Monoclinic NaLiSb2Se4 from first principles

This crystal was built from LiSbSe2 (I41/amd) by rearranging the Li and Sb atoms into a pattern of space group Pmmn, then making a 2 + 2 superlattice of Li and Na (100) planes (on the ordered crystal's own axes).

How was it computed?
Our DFT code relaxed the cell in r2SCAN, with our DFT code's soft PAW datasets, plane waves to 500 eV, Gaussian smearing of 0.02 eV. A copy was also relaxed with PBE (our DFT code) and the machine-learned potential MACE-MPA-0.

Computing times, on virtual CPUs of a shared Intel Xeon (Granite Rapids) server
Method | k-points | One run
r2SCAN (our DFT code) | 4×3×3 | 2.4 min on 2 CPUs
r2SCAN (VASP) | 4×3×3 | not given
PBE (our DFT code) | 4×3×3 | 2.6 min on 1 CPU
MACE-MPA-0 | n/a | under 1 s on 1 CPU
One run is the wall time to compute the 16-atom cell from scratch, at fixed geometry with those k-points, plus any analysis of its bands, orbitals and charges, which differs between methods.

A machine-learned potential finds that this structure, once disturbed, distorts and gains at least 6 meV per atom.

Where are the atoms?
data_NaLiSb2Se4
_symmetry_space_group_name_H-M 'P21/m'
_symmetry_Int_Tables_number 11
_cell_length_a 8.257
_cell_length_b 5.757
_cell_length_c 8.548
_cell_angle_alpha 90
_cell_angle_beta 90.97
_cell_angle_gamma 90
loop_
_atom_site_label
_atom_site_fract_x
_atom_site_fract_y
_atom_site_fract_z
Na1 0.6304 0.25 0.12
Li1 0.1106 0.25 0.1595
Sb1 0.363 0.75 0.3316
Sb2 0.1341 0.25 0.6082
Se1 0.3873 0.25 0.8549
Se2 0.1224 0.75 0.1301
Se3 0.3568 0.25 0.375
Se4 0.1147 0.75 0.6211

What does the calculation predict?
Band gap (eV): r2SCAN gives 0.48, PBE gives 0.33
Formation energy (eV/atom): r2SCAN gives −0.698, PBE gives −0.615, MACE-MPA-0 gives −0.632
Volume per atom (Å³): r2SCAN gives 25.39, PBE gives 25.87, MACE-MPA-0 gives 25.65
Harmonic-mean electron mass (m_e): r2SCAN gives 0.090, PBE gives 0.077

In r2SCAN the gap is indirect; the valence edge is mainly Se p and Sb s; the conduction edge is mainly Sb p.

What is known of its stability?
At 0 K, MACE-MPA-0 finds it unstable, with imaginary vibration at the zone centre (down to 58i cm⁻¹).